Relaxed structures: Sb4SeTe5

Films of Sb4SeTe5 with (010) faces were cut to different thicknesses. Each has the bulk's composition, and bare surfaces. Indices refer to the conventional cell of the ordered crystal (Cm). On the hexagonal axes of the simpler crystal in which Se and Te aren't told apart, (010) is of the type {11-20}. The in-plane lattice was held at the bulk's, and all atoms relaxed.

Sb4SeTe5 (Cm), relaxed in PBE (VASP):
{"group": "Cm", "cell": {"a": 21.174, "b": 4.287, "c": 7.426, "beta": 96.87}, "sites": [["Sb", "2a", 0.0927, 0, 0.699], ["Sb", "2a", 0.0962, 0.5, 0.1982], ["Sb", "2a", 0.4009, 0.5, 0.3076], ["Sb", "2a", 0.4051, 0, 0.7954], ["Se", "2a", 0.3343, 0.5, 0.6093], ["Te", "2a", 0.1765, 0.5, 0.8911], ["Te", "2a", 0.1768, 0, 0.3951], ["Te", "2a", 0.3209, 0, 0.1063], ["Te", "2a", 0.4975, 0.5, 0.9996], ["Te", "2a", 0.4991, 0, 0.4983]]}

The (010) surface of Sb4SeTe5 (Cm), 4.2 Å film, relaxed in PBE (VASP):
20
Lattice="7.4251 -0.0089 0 -2.5072 21.0268 0 0 0 15.1152" pbc="T T F"
Te 5.882 3.484 5.11
Sb 0.773 1.787 5.283
Te 1.189 20.838 5.429
Sb 4.178 18.962 5.909
Te -0.917 17.319 6.312
Se 2.163 3.546 6.567
Sb 4.37 2.104 6.997
Te 4.06 7.074 7.221
Sb 1.72 8.76 7.41
Te 7.391 0.185 7.513
Te 6.137 10.698 7.602
Sb 0.466 19.273 7.705
Te 2.806 17.587 7.895
Sb 3.117 12.617 8.118
Se 0.91 14.059 8.549
Te 0.336 6.806 8.803
Sb 5.432 8.449 9.207
Te 2.443 10.324 9.686
Sb -0.48 12.3 9.832
Te 4.629 13.997 10.005

The (010) surface of Sb4SeTe5 (Cm), 6.3 Å film, relaxed in PBE (VASP):
30
Lattice="7.4251 -0.0089 0 -2.5072 21.0268 0 0 0 17.2303" pbc="T T F"
Te 2.655 5.783 5.176
Te 4.064 0.657 6.337
Sb 1.533 3.496 6.285
Te 6.245 4.426 6.442
Sb 1.239 8.141 6.366
Te 5.865 9.235 6.399
Sb 3.264 11.979 6.514
Se 0.911 13.045 6.622
Sb 3.866 20.038 6.609
Te -1.023 17.654 7.232
Te 0.255 0.693 8.615
Sb 5.121 2.644 8.615
Se 2.789 4.221 8.615
Te 0.438 6.531 8.615
Sb 5.107 7.627 8.615
Te 2.621 9.948 8.615
Sb -0.168 11.582 8.615
Te 4.711 13.414 8.615
Te 2.777 18.243 8.615
Sb 0.355 19.913 8.615
Te -1.023 17.654 9.998
Se 0.911 13.045 10.608
Sb 3.866 20.038 10.621
Sb 3.264 11.979 10.716
Te 6.245 4.426 10.789
Te 5.865 9.235 10.832
Te 4.064 0.657 10.893
Sb 1.533 3.496 10.945
Sb 1.239 8.141 10.864
Te 2.655 5.783 12.054

The (010) surface of Sb4SeTe5 (Cm), 8.5 Å film, relaxed in PBE (VASP):
40
Lattice="7.4251 -0.0089 0 -2.5072 21.0268 0 0 0 19.3455" pbc="T T F"
Te 3.726 0.165 5.097
Te -1.049 17.545 5.052
Sb 4.018 19.216 5.178
Sb 0.903 2.101 5.28
Te 6.045 3.861 5.409
Se 2.259 3.583 6.907
Te 2.678 17.429 6.872
Sb 4.545 2.133 7.041
Sb 0.262 19.113 6.959
Te 7.408 0.093 7.18
Sb 3.225 12.289 7.515
Se 1.019 13.794 7.479
Te 6.166 10.361 7.663
Te 3.992 6.762 7.801
Sb 1.589 8.379 7.812
Te 4.661 14.095 9.108
Sb -0.324 12.513 9.32
Te 2.462 10.451 9.615
Te -0.975 17.331 9.591
Sb 5.249 8.443 9.677
Sb 3.995 18.957 9.668
Te 1.208 20.965 9.73
Te 0.279 6.817 9.755
Sb 0.929 1.999 10.025
Te 5.914 3.582 10.237
Te 2.738 17.275 11.545
Sb 0.335 18.893 11.533
Te 4.913 20.874 11.682
Sb 4.478 1.776 11.83
Se 2.272 3.28 11.867
Te 6.154 10.606 12.165
Sb 3.291 12.647 12.305
Sb 1.516 8.6 12.386
Se 1.005 14.096 12.439
Te 3.932 6.916 12.473
Te 4.791 14.374 13.936
Sb -0.351 12.614 14.065
Sb 5.271 8.702 14.167
Te 2.473 10.678 14.249
Te 0.205 7.032 14.293
